Relaxed structures: LaAg2Al2

Films of LaAg2Al2 with (100) faces were cut to different thicknesses. Each has the bulk's composition, and bare surfaces. The in-plane lattice was held at the bulk's, and all atoms relaxed.

LaAg2Al2 (P4/nmm), relaxed in PBEsol:
{"group": "P4/nmm", "origin": 2, "cell": {"a": 4.411, "c": 10.661}, "sites": [["Ag", "2a", 0.25, 0.75, 0], ["Ag", "2c", 0.25, 0.25, 0.3701], ["Al", "2b", 0.25, 0.75, 0.5], ["Al", "2c", 0.25, 0.25, 0.132], ["La", "2c", 0.25, 0.25, 0.7495]]}

LaAg2Al2 (P4/nmm), relaxed in r2SCAN+D3(BJ)-ATM:
{"group": "P4/nmm", "origin": 2, "cell": {"a": 4.428, "c": 10.755}, "sites": [["Ag", "2a", 0.25, 0.75, 0], ["Ag", "2c", 0.25, 0.25, 0.3697], ["Al", "2b", 0.25, 0.75, 0.5], ["Al", "2c", 0.25, 0.25, 0.1313], ["La", "2c", 0.25, 0.25, 0.7495]]}

The (100) surface of LaAg2Al2 (P4/nmm), 6.6 Å film, relaxed in r2SCAN:
15
Lattice="4.4469 0 0 0 10.7956 0 0 0 17.412" pbc="T T F"
Al 0 1.353 6.506
Ag 2.223 0.018 6.629
Ag 0 3.984 6.553
Al 2.223 5.421 6.595
La 0 8.139 6.554
La 2.223 2.663 8.706
Al 0 5.496 8.706
Ag 2.223 6.847 8.706
Al 2.223 9.322 8.706
Ag 0 10.731 8.706
Ag 2.223 0.018 10.783
Al 2.223 5.421 10.817
Al 0 1.353 10.906
Ag 0 3.984 10.859
La 0 8.139 10.858

The (100) surface of LaAg2Al2 (P4/nmm), 6.6 Å film, relaxed in PBEsol:
15
Lattice="4.4108 0 0 0 10.6603 0 0 0 17.412" pbc="T T F"
Ag 0 3.982 6.508
Al 2.205 5.377 6.505
Al 0 1.389 6.566
La 0 7.989 6.565
Ag 2.205 0.033 6.694
La 2.205 2.679 8.706
Al 0 5.381 8.706
Ag 2.205 6.679 8.706
Al 2.205 9.137 8.706
Ag 0 10.559 8.706
Ag 2.205 0.033 10.718
Al 0 1.389 10.846
La 0 7.989 10.847
Ag 0 3.982 10.904
Al 2.205 5.377 10.907

The (100) surface of LaAg2Al2 (P4/nmm), 6.6 Å film, relaxed in r2SCAN+D3(BJ)-ATM:
15
Lattice="4.4275 0 0 0 10.7557 0 0 0 17.412" pbc="T T F"
Al 0 1.352 6.507
Ag 0 3.978 6.543
La 0 8.096 6.539
Ag 2.214 0.016 6.639
Al 2.214 5.413 6.573
La 2.214 2.668 8.706
Al 0 5.469 8.706
Ag 2.214 6.808 8.706
Al 2.214 9.274 8.706
Ag 0 10.69 8.706
Ag 2.214 0.016 10.773
Al 2.214 5.413 10.839
Al 0 1.352 10.905
Ag 0 3.978 10.869
La 0 8.096 10.873

The (100) surface of LaAg2Al2 (P4/nmm), 8.8 Å film, relaxed in r2SCAN:
20
Lattice="4.4469 0 0 0 10.7956 0 0 0 19.618" pbc="T T F"
Ag 0 4.061 6.361
Al 0 1.384 6.496
Al 2.223 5.572 6.515
La 0 8.061 6.617
Ag 2.223 0.006 6.724
La 2.223 2.773 8.54
Al 0 5.432 8.603
Ag 0 10.723 8.733
Ag 2.223 6.757 8.839
Al 2.223 9.27 8.839
Al 0 1.525 10.779
Ag 0 4.039 10.779
Ag 2.223 0.072 10.885
Al 2.223 5.363 11.015
La 0 8.023 11.078
Ag 0 10.79 12.894
La 2.223 2.735 13.002
Al 0 5.224 13.103
Al 2.223 9.412 13.122
Ag 2.223 6.734 13.257

The (100) surface of LaAg2Al2 (P4/nmm), 8.8 Å film, relaxed in PBEsol:
20
Lattice="4.4108 0 0 0 10.6603 0 0 0 19.618" pbc="T T F"
Ag 0 4.029 6.388
Al 0 1.392 6.545
Al 2.205 5.491 6.498
La 0 7.975 6.652
Ag 2.205 0.005 6.753
La 2.205 2.738 8.56
Al 0 5.358 8.638
Ag 0 10.583 8.743
Ag 2.205 6.668 8.81
Al 2.205 9.152 8.853
Al 0 1.509 10.766
Ag 0 3.992 10.808
Ag 2.205 0.077 10.875
Al 2.205 5.302 10.98
La 0 7.922 11.058
Ag 0 10.655 12.865
La 2.205 2.685 12.966
Al 0 5.169 13.12
Al 2.205 9.269 13.073
Ag 2.205 6.632 13.23

The (100) surface of LaAg2Al2 (P4/nmm), 8.8 Å film, relaxed in r2SCAN+D3(BJ)-ATM:
20
Lattice="4.4275 0 0 0 10.7557 0 0 0 19.618" pbc="T T F"
Ag 0 4.042 6.368
Al 0 1.375 6.496
Al 2.214 5.553 6.521
La 0 8.038 6.613
Ag 2.214 10.754 6.728
La 2.214 2.759 8.545
Al 0 5.413 8.605
Ag 0 10.686 8.738
Ag 2.214 6.733 8.844
Al 2.214 9.234 8.841
Al 0 1.521 10.777
Ag 0 4.023 10.774
Ag 2.214 0.07 10.88
Al 2.214 5.343 11.013
La 0 7.997 11.073
Ag 0 0.001 12.89
La 2.214 2.718 13.005
Al 0 5.203 13.097
Al 2.214 9.381 13.122
Ag 2.214 6.713 13.251

The (100) surface of LaAg2Al2 (P4/nmm), 11.0 Å film, relaxed in r2SCAN:
25
Lattice="4.4469 0 0 0 10.7956 0 0 0 21.824" pbc="T T F"
Al 0 1.344 6.442
Ag 0 4.007 6.446
Al 2.223 5.5 6.516
Ag 2.223 0.014 6.606
La 0 8.067 6.55
La 2.223 2.711 8.618
Al 0 5.405 8.679
Ag 2.223 6.808 8.738
Al 2.223 9.339 8.731
Ag 0 10.762 8.732
Ag 2.223 0.035 10.912
Al 0 1.444 10.912
Ag 0 4.002 10.912
Al 2.223 5.368 10.912
La 0 8.102 10.912
Al 0 5.405 13.145
Ag 2.223 6.808 13.086
Al 2.223 9.339 13.093
Ag 0 10.762 13.092
La 2.223 2.711 13.206
Ag 2.223 0.014 15.218
Al 2.223 5.5 15.308
La 0 8.067 15.274
Al 0 1.344 15.382
Ag 0 4.007 15.378

The (100) surface of LaAg2Al2 (P4/nmm), 11.0 Å film, relaxed in PBEsol:
25
Lattice="4.4108 0 0 0 10.6603 0 0 0 21.824" pbc="T T F"
Al 0 1.345 6.488
Ag 0 3.972 6.463
Al 2.205 5.43 6.504
Ag 2.205 0.001 6.648
La 0 7.984 6.594
La 2.205 2.674 8.631
Al 0 5.332 8.699
Ag 2.205 6.708 8.734
Al 2.205 9.214 8.77
Ag 0 10.625 8.751
Ag 2.205 0.041 10.912
Al 0 1.431 10.912
Ag 0 3.95 10.912
Al 2.205 5.298 10.912
La 0 7.984 10.912
Al 0 5.332 13.125
Ag 2.205 6.708 13.09
Al 2.205 9.214 13.054
Ag 0 10.625 13.073
La 2.205 2.674 13.193
Ag 2.205 0.001 15.176
La 0 7.984 15.23
Al 0 1.345 15.336
Al 2.205 5.43 15.32
Ag 0 3.972 15.361

The (100) surface of LaAg2Al2 (P4/nmm), 11.0 Å film, relaxed in r2SCAN+D3(BJ)-ATM:
25
Lattice="4.4275 0 0 0 10.7557 0 0 0 21.824" pbc="T T F"
Al 0 1.334 6.445
Ag 0 3.989 6.454
Al 2.214 5.481 6.525
Ag 2.214 0.004 6.613
La 0 8.045 6.552
La 2.214 2.699 8.626
Al 0 5.386 8.686
Ag 2.214 6.785 8.744
Al 2.214 9.305 8.741
Ag 0 10.727 8.742
Ag 2.214 0.037 10.912
Al 0 1.443 10.912
Ag 0 3.987 10.912
Al 2.214 5.35 10.912
La 0 8.07 10.912
Al 0 5.386 13.138
Ag 2.214 6.785 13.08
Al 2.214 9.305 13.083
Ag 0 10.727 13.082
La 2.214 2.699 13.198
Ag 2.214 0.004 15.211
Al 2.214 5.481 15.299
La 0 8.045 15.272
Al 0 1.334 15.379
Ag 0 3.989 15.37

The (100) surface of LaAg2Al2 (P4/nmm), 13.2 Å film, relaxed in r2SCAN:
30
Lattice="4.4469 0 0 0 10.7956 0 0 0 24.0301" pbc="T T F"
Ag 0 4.089 6.387
Al 0 1.432 6.451
Al 2.223 5.584 6.481
La 0 8.06 6.524
Ag 2.223 0.061 6.642
La 2.223 2.758 8.588
Al 0 5.448 8.629
Al 2.223 9.32 8.731
Ag 0 10.757 8.677
Ag 2.223 6.8 8.776
Ag 0 4 10.806
Ag 2.223 0.008 10.912
Al 0 1.425 10.855
Al 2.223 5.417 10.971
La 0 8.088 10.959
La 2.223 2.707 13.071
Al 0 5.378 13.059
Ag 0 10.788 13.118
Ag 2.223 6.796 13.224
Al 2.223 9.371 13.175
Al 0 1.476 15.299
Ag 0 3.995 15.254
Ag 2.223 0.038 15.353
Al 2.223 5.347 15.401
La 0 8.038 15.442
Ag 0 10.735 17.388
La 2.223 2.735 17.506
Al 0 5.211 17.549
Ag 2.223 6.706 17.643
Al 2.223 9.364 17.579

The (100) surface of LaAg2Al2 (P4/nmm), 13.2 Å film, relaxed in PBEsol:
30
Lattice="4.4108 0 0 0 10.6603 0 0 0 24.0301" pbc="T T F"
Ag 0 4.056 6.419
Al 0 1.438 6.51
Al 2.205 5.51 6.476
La 0 7.983 6.591
Ag 2.205 0.056 6.692
La 2.205 2.726 8.621
Al 0 5.373 8.669
Ag 0 10.631 8.714
Ag 2.205 6.711 8.769
Al 2.205 9.208 8.779
Ag 0 3.953 10.835
Ag 2.205 0.016 10.931
Al 0 1.42 10.877
Al 2.205 5.346 10.958
La 0 7.977 10.958
La 2.205 2.683 13.072
Al 0 5.314 13.072
Ag 0 10.645 13.099
Ag 2.205 6.707 13.195
Al 2.205 9.24 13.153
Ag 2.205 0.029 15.316
Al 0 1.453 15.251
Ag 0 3.95 15.262
Al 2.205 5.287 15.362
La 0 7.934 15.409
Ag 0 10.604 17.338
La 2.205 2.677 17.439
Al 2.205 9.222 17.52
Al 0 5.15 17.554
Ag 2.205 6.604 17.611

The (100) surface of LaAg2Al2 (P4/nmm), 13.2 Å film, relaxed in r2SCAN+D3(BJ)-ATM:
30
Lattice="4.4275 0 0 0 10.7557 0 0 0 24.0301" pbc="T T F"
Ag 0 4.065 6.403
Al 0 1.417 6.457
Al 2.214 5.561 6.498
La 0 8.039 6.534
Ag 2.214 0.047 6.654
La 2.214 2.742 8.601
Al 0 5.427 8.639
Al 2.214 9.285 8.748
Ag 0 10.721 8.694
Ag 2.214 6.776 8.787
Ag 0 3.984 10.81
Ag 2.214 0.008 10.919
Al 0 1.423 10.862
Al 2.214 5.396 10.974
La 0 8.057 10.963
La 2.214 2.698 13.067
Al 0 5.36 13.056
Ag 0 10.748 13.111
Ag 2.214 6.772 13.22
Al 2.214 9.333 13.168
Ag 0 3.98 15.243
Ag 2.214 0.035 15.336
Al 0 1.471 15.282
Al 2.214 5.329 15.391
La 0 8.013 15.429
Ag 0 10.708 17.376
La 2.214 2.717 17.496
Al 0 5.194 17.532
Ag 2.214 6.69 17.627
Al 2.214 9.339 17.573
